Relaxed structures: Li2CaGeO4

In Li2CaGeO4, every Ge atom was replaced by Si or Pb. Each began in the structure of Li2CaGeO4, and the atoms and the lattice relaxed within its symmetry.

Li2CaGeO4 (I-42m), relaxed in PBE (VASP):
{"group": "I-42m", "cell": {"a": 5.163, "c": 6.827}, "sites": [["Ca", "2b", 0, 0, 0.5], ["Ge", "2a", 0, 0, 0], ["Li", "4d", 0, 0.5, 0.25], ["O", "8i", 0.206, 0.206, 0.8536]]}

Li2CaGeO4 (I-42m), relaxed in RPBE (SIESTA):
{"group": "I-42m", "cell": {"a": 5.243, "c": 6.862}, "sites": [["Ca", "2b", 0, 0, 0.5], ["Ge", "2a", 0, 0, 0], ["Li", "4d", 0, 0.5, 0.25], ["O", "8i", 0.2036, 0.2036, 0.8524]]}

Li2CaSiO4 (I-42m), relaxed in PBE (VASP):
{"group": "I-42m", "cell": {"a": 5.054, "c": 6.638}, "sites": [["Ca", "2b", 0, 0, 0.5], ["Li", "4d", 0, 0.5, 0.25], ["O", "8i", 0.192, 0.192, 0.8601], ["Si", "2a", 0, 0, 0]]}

Li2CaSiO4 (I-42m), relaxed in RPBE (SIESTA):
{"group": "I-42m", "cell": {"a": 5.131, "c": 6.664}, "sites": [["Ca", "2b", 0, 0, 0.5], ["Li", "4d", 0, 0.5, 0.25], ["O", "8i", 0.1908, 0.1908, 0.8592], ["Si", "2a", 0, 0, 0]]}

Li2CaPbO4 (I-42m), relaxed in PBE (VASP):
{"group": "I-42m", "cell": {"a": 5.381, "c": 7.177}, "sites": [["Ca", "2b", 0, 0, 0.5], ["Li", "4d", 0, 0.5, 0.25], ["O", "8i", 0.2353, 0.2353, 0.8414], ["Pb", "2a", 0, 0, 0]]}

Li2CaPbO4 (I-42m), relaxed in RPBE (SIESTA):
{"group": "I-42m", "cell": {"a": 5.425, "c": 7.534}, "sites": [["Ca", "2b", 0, 0, 0.5], ["Li", "4d", 0, 0.5, 0.25], ["O", "8i", 0.2353, 0.2353, 0.8458], ["Pb", "2a", 0, 0, 0]]}

Li2CaPbO4 (I-42m), held on the lattice of Li2CaGeO4, relaxed in PBE (VASP):
{"group": "I-42m", "cell": {"a": 5.162, "c": 6.83}, "sites": [["Ca", "2b", 0, 0, 0.5], ["Li", "4d", 0, 0.5, 0.25], ["O", "8i", 0.2376, 0.2376, 0.8298], ["Pb", "2a", 0, 0, 0]]}

Li2CaPbO4 (I-42m), held on the lattice of Li2CaGeO4, relaxed in RPBE (SIESTA):
{"group": "I-42m", "cell": {"a": 5.243, "c": 6.863}, "sites": [["Ca", "2b", 0, 0, 0.5], ["Li", "4d", 0, 0.5, 0.25], ["O", "8i", 0.2361, 0.2361, 0.8284], ["Pb", "2a", 0, 0, 0]]}
